Relaxed structures: HfTiVN3

Biaxial strain was applied to HfTiVN3 in the (001) plane. Positive strain is tensile. The atoms and the rest of the lattice relaxed, so that the only stress is the imposed one.

HfTiVN3 (I4mm), -1% biaxial strain in the (001) plane, relaxed in PBEsol (VASP):
{"group": "I4mm", "cell": {"a": 3.001, "c": 12.979}, "sites": [["Hf", "2a", 0, 0, 0.6699], ["N", "2a", 0, 0, 0.1659], ["N", "2a", 0, 0, 0.4994], ["N", "2a", 0, 0, 0.8343], ["Ti", "2a", 0, 0, 0.9883], ["V", "2a", 0, 0, 0.3423]]}

HfTiVN3 (I4mm), -0.5% biaxial strain in the (001) plane, relaxed in PBEsol (VASP):
{"group": "I4mm", "cell": {"a": 3.017, "c": 12.947}, "sites": [["Hf", "2a", 0, 0, 0.6696], ["N", "2a", 0, 0, 0.1661], ["N", "2a", 0, 0, 0.4992], ["N", "2a", 0, 0, 0.8344], ["Ti", "2a", 0, 0, 0.9886], ["V", "2a", 0, 0, 0.3421]]}

HfTiVN3 (I4mm), +0.5% biaxial strain in the (001) plane, relaxed in PBEsol (VASP):
{"group": "I4mm", "cell": {"a": 3.047, "c": 12.885}, "sites": [["Hf", "2a", 0, 0, 0.6693], ["N", "2a", 0, 0, 0.1664], ["N", "2a", 0, 0, 0.4987], ["N", "2a", 0, 0, 0.8347], ["Ti", "2a", 0, 0, 0.9893], ["V", "2a", 0, 0, 0.3416]]}

HfTiVN3 (I4mm), +1% biaxial strain in the (001) plane, relaxed in PBEsol (VASP):
{"group": "I4mm", "cell": {"a": 3.062, "c": 12.855}, "sites": [["Hf", "2a", 0, 0, 0.6692], ["N", "2a", 0, 0, 0.1665], ["N", "2a", 0, 0, 0.4985], ["N", "2a", 0, 0, 0.8349], ["Ti", "2a", 0, 0, 0.9897], ["V", "2a", 0, 0, 0.3413]]}

HfTiVN3 (I4mm), +1% biaxial strain in the (001) plane, other dimensions held, relaxed in PBEsol (VASP):
{"group": "I4mm", "cell": {"a": 3.062, "c": 12.916}, "sites": [["Hf", "2a", 0, 0, 0.6693], ["N", "2a", 0, 0, 0.1665], ["N", "2a", 0, 0, 0.4986], ["N", "2a", 0, 0, 0.8347], ["Ti", "2a", 0, 0, 0.9892], ["V", "2a", 0, 0, 0.3417]]}
